Relaxed structures: Fe7O8

A uniaxial stress strained Fe7O8 along [0001]. Positive strain is tensile. The atoms and the rest of the lattice relaxed, so that the only stress is the imposed one.

Fe7O8 (R-3m), -1.5% uniaxial strain along [0001], spin-polarized, relaxed in PBEsol (GPAW):
{"group": "R-3m", "cell": {"a": 5.879, "c": 14.75}, "sites": [["Fe", "3b", 0, 0, 0.5], ["Fe", "9d", 0, 0.5, 0.5], ["Fe", "9e", 0, 0.5, 0], ["O", "6c", 0, 0, 0.2506], ["O", "18h", 0.0069, 0.5034, 0.247]]}

Fe7O8 (R-3m), -3% uniaxial strain along [0001], spin-polarized, relaxed in PBEsol (GPAW) (doubtful):
{"group": "R-3m", "cell": {"a": 5.916, "c": 14.526}, "sites": [["Fe", "3b", 0, 0, 0.5], ["Fe", "9d", 0, 0.5, 0.5], ["Fe", "9e", 0, 0.5, 0], ["O", "6c", 0, 0, 0.2506], ["O", "18h", 0.0065, 0.5033, 0.247]]}

Fe7O8 (R-3m), -4.5% uniaxial strain along [0001], spin-polarized, relaxed in PBEsol (GPAW):
{"group": "R-3m", "cell": {"a": 5.952, "c": 14.301}, "sites": [["Fe", "3b", 0, 0, 0.5], ["Fe", "9d", 0, 0.5, 0.5], ["Fe", "9e", 0, 0.5, 0], ["O", "6c", 0, 0, 0.2505], ["O", "18h", 0.0063, 0.5032, 0.247]]}
